Relaxed structures: CdGeP2

In CdGeP2, one P atom in 16 was replaced by As, Sn or Te. All runs used one cell of 32 atoms, in which the atoms and the lattice relaxed.

As substituting for P in CdGeP2 (I-42d), 1 in 16, relaxed in r2SCAN (VASP):
32
Lattice="5.7836 5.7736 -0.0058 -5.7836 5.7736 0.0058 5.7725 0 10.8402" pbc="T T T"
Ge -2.881 8.655 0.006
Cd 0 11.533 0.011
P 1.655 4.338 1.338
P -1.616 7.212 1.341
P 4.129 7.207 1.338
P 1.657 10.09 1.345
Cd -0.049 2.94 2.648
Ge -2.862 5.76 2.683
Ge 2.885 5.776 2.711
Cd 0.003 8.665 2.711
As 1.442 1.302 4.066
P -1.45 4.527 4.072
P 4.334 4.527 4.059
P 1.442 7.02 4.066
Ge -0.002 5.776 5.421
Ge 5.745 5.76 5.449
Cd 2.88 8.665 5.42
Cd 2.933 2.94 5.484
P 4.538 1.434 6.788
P 1.229 4.338 6.793
P 7.01 4.316 6.781
P 4.5 7.212 6.791
Ge 5.782 2.871 8.146
Cd 8.667 5.759 8.115
Ge 5.765 8.655 8.126
Cd 2.871 5.771 8.158
P 4.328 4.12 9.486
P 1.434 7.408 9.515
P 7.222 7.408 9.457
P 4.328 9.902 9.486
Cd 5.785 5.771 10.814
Ge 8.658 8.645 10.82

As substituting for P in CdGeP2 (I-42d), 1 in 16, relaxed in PBEsol (GPAW):
32
Lattice="5.7374 5.7273 -0.0054 -5.7374 5.7273 0.0054 5.7272 0 10.8701" pbc="T T T"
Ge -2.857 8.586 0.006
Cd 0.001 11.439 0.011
P 1.612 4.305 1.341
P 4.127 7.148 1.341
P -1.571 7.154 1.345
P 1.613 10.009 1.35
Cd -0.053 2.919 2.651
Ge -2.841 5.716 2.691
Ge 2.864 5.729 2.719
Cd 0.004 8.595 2.718
As 1.431 1.325 4.077
P -1.441 4.46 4.083
P 4.302 4.46 4.07
P 1.431 6.994 4.077
Ge -0.003 5.729 5.434
Cd 2.857 8.595 5.436
Cd 2.914 2.919 5.503
Ge 5.702 5.716 5.463
P 4.472 1.42 6.808
P 1.249 4.305 6.812
P 6.985 4.281 6.799
P 4.433 7.154 6.809
Cd 8.597 5.712 8.138
Ge 5.718 8.586 8.148
Ge 5.737 2.847 8.168
Cd 2.849 5.724 8.181
P 4.294 4.117 9.512
P 1.424 7.317 9.542
P 7.164 7.317 9.482
P 4.294 9.854 9.512
Cd 5.739 5.724 10.843
Ge 8.588 8.575 10.851

Sn substituting for P in CdGeP2 (I-42d), 1 in 16, spin-polarized, relaxed in PBEsol (GPAW) (doubtful):
32
Lattice="5.7244 5.7307 -0.0352 -5.7244 5.7307 0.0352 5.6588 0 11.0062" pbc="T T T"
Ge -2.831 8.576 0.022
Cd -0.003 11.391 0.052
P 1.647 4.351 1.306
P -1.507 7.135 1.318
P 1.639 9.943 1.327
P 4.145 7.144 1.352
Cd -0.118 3.092 2.582
Ge -2.828 5.71 2.639
Ge 2.862 5.747 2.761
Cd 0.001 8.597 2.755
Sn 1.407 1.438 4.132
P 4.305 4.469 4.107
P 1.407 6.989 4.132
P -1.492 4.469 4.157
Ge -0.049 5.747 5.503
Cd 2.812 8.597 5.509
Ge 5.641 5.71 5.624
Cd 2.931 3.092 5.682
P 4.392 1.413 6.876
P 6.898 4.212 6.901
P 4.32 7.135 6.946
P 1.166 4.351 6.957
Cd 8.54 5.66 8.176
Ge 5.644 8.576 8.242
Ge 5.671 2.793 8.298
Cd 2.768 5.733 8.376
P 7.13 7.294 9.514
P 4.236 4.084 9.635
P 4.236 9.842 9.635
P 1.341 7.294 9.756
Cd 5.704 5.733 10.893
Ge 8.525 8.524 10.937

Te substituting for P in CdGeP2 (I-42d), 1 in 16, relaxed in r2SCAN (VASP):
32
Lattice="5.8361 5.7567 -0.0797 -5.8361 5.7567 0.0797 5.6844 0 10.9248" pbc="T T T"
Cd 5.836 5.728 -0.006
P 1.698 4.316 1.306
P -1.44 7.242 1.255
P 4.157 7.161 1.328
P 1.755 10.052 1.302
Cd -0.082 3.023 2.591
Ge -2.665 5.741 2.559
Ge 2.863 5.772 2.729
Cd 0.045 8.741 2.768
Te 1.402 1.135 4.107
P -1.468 4.481 4.131
P 4.272 4.481 4.082
P 1.402 7.003 4.107
Cd 2.759 8.741 5.445
Ge -0.058 5.772 5.485
Cd 2.887 3.023 5.622
Ge 5.469 5.741 5.655
P 4.484 1.404 6.806
P 6.885 4.295 6.832
P 1.106 4.316 6.908
P 4.244 7.242 6.959
Cd 8.641 5.728 8.06
Ge 5.71 2.825 8.213
Ge 5.664 8.632 8.193
Cd 2.701 5.729 8.356
P 7.202 7.37 9.425
P 4.244 4.068 9.569
P 4.244 9.9 9.569
P 1.287 7.37 9.713
Cd 5.788 5.729 10.782
Ge 8.615 8.581 10.846
Ge 2.825 8.632 10.945

Te substituting for P in CdGeP2 (I-42d), 1 in 16, relaxed in PBEsol (GPAW):
32
Lattice="5.7842 5.7259 -0.0717 -5.7842 5.7259 0.0717 5.649 0 10.9371" pbc="T T T"
Cd 5.771 5.698 -0.013
P 1.65 4.304 1.308
P 4.152 7.131 1.326
P -1.431 7.196 1.28
P 1.681 9.992 1.308
Cd -0.097 3.027 2.588
Ge -2.671 5.687 2.576
Ge 2.845 5.747 2.728
Cd 0.039 8.672 2.766
Te 1.395 1.196 4.11
P -1.465 4.431 4.15
P 4.256 4.431 4.071
P 1.395 6.993 4.11
Ge -0.055 5.747 5.492
Cd 2.752 8.672 5.455
Cd 2.888 3.027 5.633
Ge 5.461 5.687 5.645
P 4.423 1.405 6.823
P 6.894 4.266 6.841
P 1.14 4.304 6.913
P 4.221 7.196 6.941
Cd 8.588 5.698 8.09
Ge 5.678 2.813 8.227
Ge 5.64 8.582 8.201
Cd 2.713 5.707 8.34
P 7.147 7.288 9.45
P 4.22 4.081 9.579
P 4.22 9.858 9.579
P 1.293 7.288 9.708
Cd 5.727 5.707 10.817
Ge 8.546 8.539 10.859
Ge 2.799 8.582 10.957
